Relaxed structures: Y6Al2C

Films of Y6Al2C with (111) faces were cut to different thicknesses. Each has the bulk's composition, and bare surfaces. Indices refer to the conventional cell of the ordered crystal (Fm-3m). The in-plane lattice was held at the bulk's, and all atoms relaxed.

Y6Al2C (Fm-3m), relaxed in PBEsol:
{"group": "Fm-3m", "cell": {"a": 9.59}, "sites": [["Al", "8c", 0.25, 0.25, 0.25], ["C", "4a", 0, 0, 0], ["Y", "24e", 0, 0, 0.2464]]}

The (111) surface of Y6Al2C (Fm-3m), 5.5 Å film, relaxed in r2SCAN:
9
Lattice="6.8627 0 0 -3.4313 5.9433 0 0 0 15.7685" pbc="T T F"
Y 3.431 0.048 6.445
Y 1.757 2.948 6.445
Y 5.105 2.948 6.445
Al 0 0 6.83
C 3.431 1.981 7.884
Al 0 3.962 8.939
Y 1.757 1.015 9.323
Y 5.105 1.015 9.323
Y 3.431 3.914 9.323

The (111) surface of Y6Al2C (Fm-3m), 5.5 Å film, relaxed in PBEsol:
9
Lattice="6.7813 0 0 -3.3906 5.8727 0 0 0 15.7685" pbc="T T F"
Y 3.391 0.05 6.457
Y 1.738 2.911 6.457
Y 5.043 2.911 6.457
Al 0 0 6.85
C 3.391 1.958 7.884
Al 0 3.915 8.918
Y 1.738 1.004 9.311
Y 5.043 1.004 9.311
Y 3.391 3.865 9.311

The (111) surface of Y6Al2C (Fm-3m), 11.1 Å film, relaxed in r2SCAN:
18
Lattice="6.8627 0 0 -3.4313 5.9433 0 0 0 21.3055" pbc="T T F"
Y 3.431 0.039 6.377
Y 1.749 2.952 6.377
Y 5.114 2.952 6.377
Al 0 0 6.685
C 3.431 1.981 7.855
Y 1.75 1.01 9.206
Y 5.113 1.01 9.206
Y 3.431 3.922 9.206
Al 0 3.962 9.209
Y 0 2.021 12.1
Al 3.431 1.981 12.097
Y -1.681 4.933 12.1
Y 1.681 4.933 12.1
C 0 3.962 13.45
Al 0 0 14.621
Y -1.682 2.991 14.928
Y 1.682 2.991 14.928
Y 0 5.905 14.928

The (111) surface of Y6Al2C (Fm-3m), 11.1 Å film, relaxed in PBEsol:
18
Lattice="6.7813 0 0 -3.3906 5.8727 0 0 0 21.3055" pbc="T T F"
Y 3.391 0.033 6.451
Y 1.724 2.92 6.451
Y 5.057 2.92 6.451
Al 0 0 6.738
C 3.391 1.958 7.889
Y 1.728 0.998 9.235
Y 5.054 0.998 9.235
Al 0 3.915 9.215
Y 3.391 3.878 9.235
Y 0 1.995 12.07
Al 3.391 1.958 12.091
Y -1.663 4.875 12.07
Y 1.663 4.875 12.07
C 0 3.915 13.417
Al 0 0 14.568
Y -1.666 2.953 14.855
Y 1.666 2.953 14.855
Y 0 5.839 14.855

The (111) surface of Y6Al2C (Fm-3m), 16.6 Å film, relaxed in r2SCAN:
27
Lattice="6.8627 0 0 -3.4313 5.9433 0 0 0 26.8425" pbc="T T F"
Y 3.431 0.04 6.347
Y 1.75 2.952 6.347
Y 5.113 2.952 6.347
Al 0 0 6.653
C 3.431 1.981 7.821
Y 1.75 1.01 9.174
Y 5.112 1.01 9.174
Y 3.431 3.922 9.174
Al 0 3.962 9.168
Y 0 2.014 12.044
Al 3.431 1.981 12.02
Y -1.687 4.936 12.044
Y 1.687 4.936 12.044
C 0 3.962 13.421
Al 0 0 14.823
Y -1.687 2.988 14.799
Y 1.687 2.988 14.799
Y 0 5.91 14.799
Y 1.681 0.971 17.668
Y 5.182 0.971 17.668
Al 0 3.962 17.675
Y 3.431 4.002 17.668
C 0 0 19.021
Al 3.431 1.981 20.189
Y 0 1.942 20.496
Y -1.75 4.972 20.496
Y 1.75 4.972 20.496

The (111) surface of Y6Al2C (Fm-3m), 16.6 Å film, relaxed in PBEsol:
27
Lattice="6.7813 0 0 -3.3906 5.8727 0 0 0 26.8425" pbc="T T F"
Y 3.391 0.034 6.451
Y 1.725 2.919 6.451
Y 5.056 2.919 6.451
Al 0 0 6.739
C 3.391 1.958 7.887
Y 1.728 0.998 9.242
Y 5.053 0.998 9.242
Al 0 3.915 9.211
Y 3.391 3.877 9.242
Al 3.391 1.958 12.035
Y 0 1.986 12.061
Y -1.671 4.88 12.061
Y 1.671 4.88 12.061
C 0 3.915 13.421
Al 0 0 14.808
Y -1.671 2.951 14.781
Y 1.671 2.951 14.781
Y 0 5.844 14.781
Y 1.662 0.96 17.6
Y 5.119 0.96 17.6
Al 0 3.915 17.631
Y 3.391 3.953 17.6
C 0 0 18.955
Al 3.391 1.958 20.103
Y 0 1.923 20.391
Y -1.725 4.911 20.391
Y 1.725 4.911 20.391

The (111) surface of Y6Al2C (Fm-3m), 22.1 Å film, relaxed in r2SCAN:
36
Lattice="6.8627 0 0 -3.4313 5.9433 0 0 0 32.3795" pbc="T T F"
Y 3.431 0.039 6.315
Y 1.75 2.952 6.315
Y 5.113 2.952 6.315
Al 0 0 6.623
C 3.431 1.981 7.789
Y 1.75 1.01 9.141
Y 5.113 1.01 9.141
Y 3.431 3.923 9.141
Al 0 3.962 9.135
Y 0 2.015 12.012
Al 3.431 1.981 11.987
Y -1.687 4.936 12.012
Y 1.687 4.936 12.012
C 0 3.962 13.388
Al 0 0 14.786
Y -1.687 2.988 14.766
Y 1.687 2.988 14.766
Y 0 5.91 14.766
Y 1.687 0.974 17.613
Y 5.175 0.974 17.613
Al 0 3.962 17.594
Y 3.431 3.995 17.613
C 0 0 18.991
Y 0 1.948 20.368
Al 3.431 1.981 20.393
Y -1.745 4.969 20.368
Y 1.745 4.969 20.368
Al 0 0 23.244
Y 3.431 0.039 23.238
Y 1.75 2.952 23.238
Y 5.113 2.952 23.238
C 3.431 1.981 24.591
Al 0 3.962 25.757
Y 1.75 1.01 26.064
Y 5.113 1.01 26.064
Y 3.431 3.923 26.064

The (111) surface of Y6Al2C (Fm-3m), 22.1 Å film, relaxed in PBEsol:
36
Lattice="6.7813 0 0 -3.3906 5.8727 0 0 0 32.3795" pbc="T T F"
Y 3.391 0.034 6.453
Y 1.725 2.919 6.453
Y 5.056 2.919 6.453
Al 0 0 6.741
C 3.391 1.958 7.888
Y 1.728 0.998 9.242
Y 5.053 0.998 9.242
Al 0 3.915 9.212
Y 3.391 3.878 9.242
Al 3.391 1.958 12.036
Y 0 1.986 12.061
Y -1.67 4.88 12.061
Y 1.67 4.88 12.061
C 0 3.915 13.421
Al 0 0 14.804
Y -1.671 2.95 14.786
Y 1.671 2.95 14.786
Y 0 5.845 14.786
Y 1.671 0.965 17.594
Y 5.11 0.965 17.594
Al 0 3.915 17.575
Y 3.391 3.943 17.594
C 0 0 18.958
Y 0 1.929 20.318
Al 3.391 1.958 20.344
Y -1.72 4.908 20.318
Y 1.72 4.908 20.318
Y 3.391 0.038 23.138
Y 1.728 2.918 23.138
Y 5.053 2.918 23.138
Al 0 0 23.167
C 3.391 1.958 24.492
Al 0 3.915 25.638
Y 1.725 0.996 25.927
Y 5.056 0.996 25.927
Y 3.391 3.881 25.927
